Crystal record: CoNiMo2As4 (P-6m2)

This crystal was built from CoMoAs2 (P63/mmc) by making a 2 + 2 superlattice of Co and Ni (0001) planes (on the ordered crystal's own axes).

Method
VASP relaxed the cell in r2SCAN, with PBE PAW potentials (Co, Ni, As, Mo_sv), a 450 eV cutoff, Gaussian smearing of 0.1 eV. A copy was also relaxed with the machine-learned potential MACE-MPA-0 and optPBE-vdW (VASP).

Computing times, on virtual CPUs of a shared Intel Xeon server
Method | k-points | One run
r2SCAN (VASP) | 10×10×2 | not given
optPBE-vdW (VASP) | 10×10×2 | not given
rSCAN (VASP) | 10×10×2 | not given
MACE-MPA-0 | n/a | under 1 s on 1 CPU
PBEsol+DMFT (w2dynamics) | 12×12×2 | 18 min on 16 CPUs
One run is the wall time to compute the 16-atom cell from scratch, at fixed geometry with those k-points, plus any analysis of its bands, orbitals and charges, which differs between methods. DMFT's k-points and times are for primitive cells, which can have fewer atoms, and one run covers its bands and all the iterations of its loop.

The properties listed below are for a state with no moment on Co or Ni. optPBE-vdW is a nonlocal van der Waals functional whose exchange was fitted to molecular dimers. The density of states is a broadened average over interpolated bands, and can be 20% or more from the value at the Fermi level itself.

Structure
The crystal is hexagonal (P-6m2). Its primitive cell in fractional coordinates:
a, b, c = 3.46, 3.46, 23.126 Å; α, β, γ = 90°, 90°, 120°
Ni 0 0 0.9996
Ni 0 0 0.2504
Co 0 0 0.5004
Co 0 0 0.7496
As 0.3333 0.6667 0.0558
As 0.3333 0.6667 0.5549
As 0.6667 0.3333 0.4468
As 0.6667 0.3333 0.9422
As 0.6667 0.3333 0.3078
As 0.6667 0.3333 0.8032
As 0.3333 0.6667 0.1942
As 0.3333 0.6667 0.6951
Mo 0 0 0.125
Mo 0 0 0.625
Mo 0 0 0.3766
Mo 0 0 0.8734

Stability
At 0 K, MACE-MPA-0 finds no imaginary vibration in a supercell of 64 atoms.

Properties
Property | r2SCAN | MACE-MPA-0 | optPBE-vdW
Formation energy (eV/atom) | −0.307 | −0.276 | −0.231
Volume per atom (Å³) | 14.99 | 15.29 | 15.57
Bulk modulus (GPa) | n/a | 175 | n/a
Density of states within 0.4 eV of E_F (states/eV per atom) | 0.40 | n/a | 0.47

It has no band gap in r2SCAN, and the states at the Fermi level are mainly Mo d and Co d. Dynamical mean-field theory (PBEsol+DMFT in w2dynamics; U = 7.3 eV and J = 0.88 eV on Co d; U = 3.2 eV and J = 0.53 eV on Mo d; U = 8.5 eV and J = 0.93 eV on Ni d; a static U of 2 eV on As p) describes the paramagnet at 600 K. Such results depend on U and J, and some true Mott insulators stay metals. The paramagnet is a Fermi liquid. It has a mass enhancement of 1.2 and no large unscreened d moment.